Computed properties of KZn2GaSe4 (I-4)

This crystal was derived from LiCd2GaSe4 (I-4) by replacing Li by K, then replacing Cd by Zn.

We optimised the atoms and lattice with plane-wave r2SCAN in our DFT code, keeping the symmetry. We then ran the hybrid HSE06 (our DFT code) on the result. For comparison we relaxed it with PBEsol (our DFT code) and the machine-learned potential MACE-MPA-0.

Computing times, on virtual CPUs of a shared AMD EPYC server
Method | k-points | One run
r2SCAN (our DFT code) | 9×9×9 | 4.3 min on 1 CPU
r2SCAN (GPAW) | 9×9×9 | not given
PBEsol (our DFT code) | 9×9×9 | 2.7 min on 1 CPU
r2SCAN+rVV10 (our DFT code) | 9×9×9 | 78 s on 2 CPUs
HISS (our DFT code) | 5×5×5 | 65 s on 4 CPUs
HSE06 (our DFT code) | 5×5×5 | 64 s on 4 CPUs
MACE-MPA-0 | n/a | under 1 s on 1 CPU
One run is the wall time to compute the 8-atom cell from scratch, at fixed geometry with those k-points, plus any analysis of its bands, orbitals and charges, which differs between methods.

The crystal is tetragonal (I-4). Its primitive cell in POSCAR format:
KZn2GaSe4
1.0
-3.0065 3.0065 5.9096
3.0065 -3.0065 5.9096
3.0065 3.0065 -5.9096
K Ga Se Zn
1 1 4 2
Direct
0 0 0
0.75 0.25 0.5
0.5755 0.1494 0.011
0.8506 0.8616 0.4261
0.1384 0.5645 0.989
0.4355 0.4245 0.5739
0.5 0.5 0
0.25 0.75 0.5

K has 4 Se at 2.97 Å; Zn has 4 Se at 2.48 to 2.53 Å; Ga has 4 Se at 2.45 Å.

Band gap (eV): r2SCAN gives 0.94, HSE06 gives 1.50, PBEsol gives 0.50
Formation energy (eV/atom): r2SCAN gives −0.780, PBEsol gives −0.612, MACE-MPA-0 gives −0.679
Volume per atom (Å³): r2SCAN gives 26.71, PBEsol gives 26.30, MACE-MPA-0 gives 28.00
Bulk modulus (GPa): MACE-MPA-0 gives 41
Harmonic-mean electron mass (m_e): r2SCAN gives 0.139, PBEsol gives 0.100

In r2SCAN the gap is direct; the valence edge is mainly Se p. The hybrid HISS in our DFT code disagrees on the band gap, giving 1.88 eV.

At 0 K, MACE-MPA-0 finds a vibration that is very soft or unstable.